Relaxed structures: C6H12N3OP

In C6H12N3OP, every C atom was replaced by Si, Ge or Sn. Each began in the structure of C6H12N3OP, and the atoms and the lattice relaxed within its symmetry.

C6H12N3OP (R3m), relaxed in r2SCAN+rVV10:
{"group": "R3m", "cell": {"a": 9.169, "c": 7.274}, "sites": [["C", "9b", 0.0865, 0.1731, 0.3741], ["C", "9b", 0.2037, 0.1018, 0.1116], ["H", "9b", 0.0301, 0.5151, 0.9908], ["H", "9b", 0.0856, 0.1712, 0.5242], ["H", "18c", 0.099, 0.3923, 0.738], ["N", "9b", 0.179, 0.0895, 0.3129], ["O", "3a", 0, 0, 0.7897], ["P", "3a", 0, 0, 0.9953]]}

Si6H12N3OP (R3m), relaxed in rVV10:
{"group": "R3m", "cell": {"a": 10.761, "c": 8.485}, "sites": [["H", "9b", 0.0039, 0.502, 0.9757], ["H", "9b", 0.0908, 0.1816, 0.5537], ["H", "18c", 0.0685, 0.3644, 0.7329], ["N", "9b", 0.1765, 0.0882, 0.3105], ["O", "3a", 0, 0, 0.7954], ["P", "3a", 0, 0, 0.9762], ["Si", "9b", 0.0916, 0.1831, 0.379], ["Si", "9b", 0.2202, 0.1101, 0.1093]]}

Si6H12N3OP (R3m), relaxed in r2SCAN+D3(BJ):
{"group": "R3m", "cell": {"a": 10.686, "c": 8.547}, "sites": [["H", "9b", 0.0048, 0.5024, 0.9726], ["H", "9b", 0.0912, 0.1824, 0.5486], ["H", "18c", 0.0691, 0.3655, 0.7355], ["N", "9b", 0.176, 0.088, 0.3096], ["O", "3a", 0, 0, 0.804], ["P", "3a", 0, 0, 0.9809], ["Si", "9b", 0.0912, 0.1824, 0.3761], ["Si", "9b", 0.219, 0.1095, 0.1118]]}

Si6H12N3OP (R3m), relaxed in r2SCAN+rVV10:
{"group": "R3m", "cell": {"a": 10.721, "c": 8.556}, "sites": [["H", "9b", 0.0055, 0.5027, 0.9728], ["H", "9b", 0.0907, 0.1814, 0.5487], ["H", "18c", 0.0696, 0.3662, 0.7354], ["N", "9b", 0.1755, 0.0878, 0.3095], ["O", "3a", 0, 0, 0.8041], ["P", "3a", 0, 0, 0.981], ["Si", "9b", 0.091, 0.1819, 0.3761], ["Si", "9b", 0.2184, 0.1092, 0.1117]]}

Ge6H12N3OP (R3m), relaxed in rVV10:
{"group": "R3m", "cell": {"a": 11.155, "c": 8.524}, "sites": [["Ge", "9b", 0.0936, 0.1872, 0.3886], ["Ge", "9b", 0.2205, 0.1103, 0.0984], ["H", "9b", 0.0882, 0.1763, 0.5684], ["H", "9b", 0.1674, 0.3348, 0.3189], ["H", "18c", 0.0675, 0.365, 0.7223], ["N", "9b", 0.1841, 0.092, 0.315], ["O", "3a", 0, 0, 0.7862], ["P", "3a", 0, 0, 0.9658]]}

Ge6H12N3OP (R3m), relaxed in r2SCAN+D3(BJ):
{"group": "R3m", "cell": {"a": 11.117, "c": 8.549}, "sites": [["Ge", "9b", 0.0923, 0.1846, 0.3854], ["Ge", "9b", 0.2173, 0.1087, 0.1011], ["H", "9b", 0.0027, 0.5014, 0.9828], ["H", "9b", 0.0874, 0.1749, 0.5626], ["H", "18c", 0.0708, 0.3691, 0.7253], ["N", "9b", 0.1809, 0.0905, 0.3132], ["O", "3a", 0, 0, 0.7949], ["P", "3a", 0, 0, 0.9715]]}

Ge6H12N3OP (R3m), relaxed in r2SCAN+rVV10:
{"group": "R3m", "cell": {"a": 11.104, "c": 8.534}, "sites": [["Ge", "9b", 0.0924, 0.1849, 0.3858], ["Ge", "9b", 0.2177, 0.1088, 0.1008], ["H", "9b", 0.0021, 0.501, 0.9829], ["H", "9b", 0.0874, 0.1748, 0.5635], ["H", "18c", 0.0702, 0.3687, 0.7249], ["N", "9b", 0.1811, 0.0906, 0.3134], ["O", "3a", 0, 0, 0.7939], ["P", "3a", 0, 0, 0.9709]]}

Sn6H12N3OP (R3m), relaxed in rVV10:
{"group": "R3m", "cell": {"a": 11.947, "c": 9.1}, "sites": [["H", "9b", 0.0886, 0.1771, 0.5822], ["H", "9b", 0.1742, 0.3483, 0.3199], ["H", "18c", 0.0569, 0.3562, 0.7167], ["N", "9b", 0.1882, 0.0941, 0.3158], ["O", "3a", 0, 0, 0.7877], ["P", "3a", 0, 0, 0.956], ["Sn", "9b", 0.0969, 0.1939, 0.3938], ["Sn", "9b", 0.2208, 0.4416, 0.7582]]}

Sn6H12N3OP (R3m), relaxed in r2SCAN+D3(BJ):
{"group": "R3m", "cell": {"a": 11.852, "c": 9.306}, "sites": [["H", "9b", 0.0911, 0.1821, 0.5699], ["H", "9b", 0.1724, 0.3448, 0.3103], ["H", "18c", 0.0586, 0.3587, 0.7243], ["N", "9b", 0.1852, 0.0926, 0.313], ["O", "3a", 0, 0, 0.8056], ["P", "3a", 0, 0, 0.9679], ["Sn", "9b", 0.0967, 0.1934, 0.3873], ["Sn", "9b", 0.2217, 0.4434, 0.7643]]}

Sn6H12N3OP (R3m), relaxed in r2SCAN+rVV10:
{"group": "R3m", "cell": {"a": 11.89, "c": 9.161}, "sites": [["H", "9b", 0.0888, 0.1775, 0.5756], ["H", "9b", 0.1723, 0.3446, 0.3149], ["H", "18c", 0.0594, 0.36, 0.7205], ["N", "9b", 0.1847, 0.0923, 0.3138], ["O", "3a", 0, 0, 0.7985], ["P", "3a", 0, 0, 0.9636], ["Sn", "9b", 0.0961, 0.1922, 0.3902], ["Sn", "9b", 0.2221, 0.4443, 0.7617]]}
